Relaxed structures: PdGeSe4

In PdGeSe4, every Se atom was replaced by S or Te. Each began in the structure of PdGeSe4, and the atoms and the lattice relaxed within its symmetry.

PdGeS4 (P2/m), relaxed in r2SCAN+D3(BJ) (VASP):
{"group": "P2/m", "cell": {"a": 5.957, "b": 3.442, "c": 6.02, "beta": 108.75}, "sites": [["Ge", "1e", 0.5, 0.5, 0], ["Pd", "1a", 0, 0, 0], ["S", "2m", 0.2535, 0, 0.7639], ["S", "2n", 0.2413, 0.5, 0.2276]]}

PdGeS4 (P2/m), relaxed in rev-vdW-DF2 (VASP):
{"group": "P2/m", "cell": {"a": 5.991, "b": 3.468, "c": 5.995, "beta": 108.88}, "sites": [["Ge", "1f", 0, 0.5, 0.5], ["Pd", "1a", 0, 0, 0], ["S", "2m", 0.24, 0, 0.7488], ["S", "2n", 0.2305, 0.5, 0.2402]]}

PdGeTe4 (P2/m), relaxed in rev-vdW-DF2 (VASP):
{"group": "P2/m", "cell": {"a": 6.39, "b": 4.042, "c": 6.807, "beta": 114.37}, "sites": [["Ge", "1f", 0, 0.5, 0.5], ["Pd", "1a", 0, 0, 0], ["Te", "2m", 0.2731, 0, 0.7844], ["Te", "2n", 0.2655, 0.5, 0.2533]]}

PdGeS4 (P2/m), held on the lattice of PdGeSe4, relaxed in r2SCAN+D3(BJ) (VASP):
{"group": "P2/m", "cell": {"a": 6.255, "b": 3.627, "c": 6.26, "beta": 108.94}, "sites": [["Ge", "1f", 0, 0.5, 0.5], ["Pd", "1a", 0, 0, 0], ["S", "2m", 0.2197, 0, 0.7426], ["S", "2n", 0.2077, 0.5, 0.2318]]}

PdGeS4 (P2/m), held on the lattice of PdGeSe4, relaxed in rev-vdW-DF2 (VASP):
{"group": "P2/m", "cell": {"a": 6.057, "b": 3.668, "c": 6.336, "beta": 109.3}, "sites": [["Ge", "1f", 0, 0.5, 0.5], ["Pd", "1a", 0, 0, 0], ["S", "2m", 0.2283, 0, 0.7455], ["S", "2n", 0.2153, 0.5, 0.2299]]}
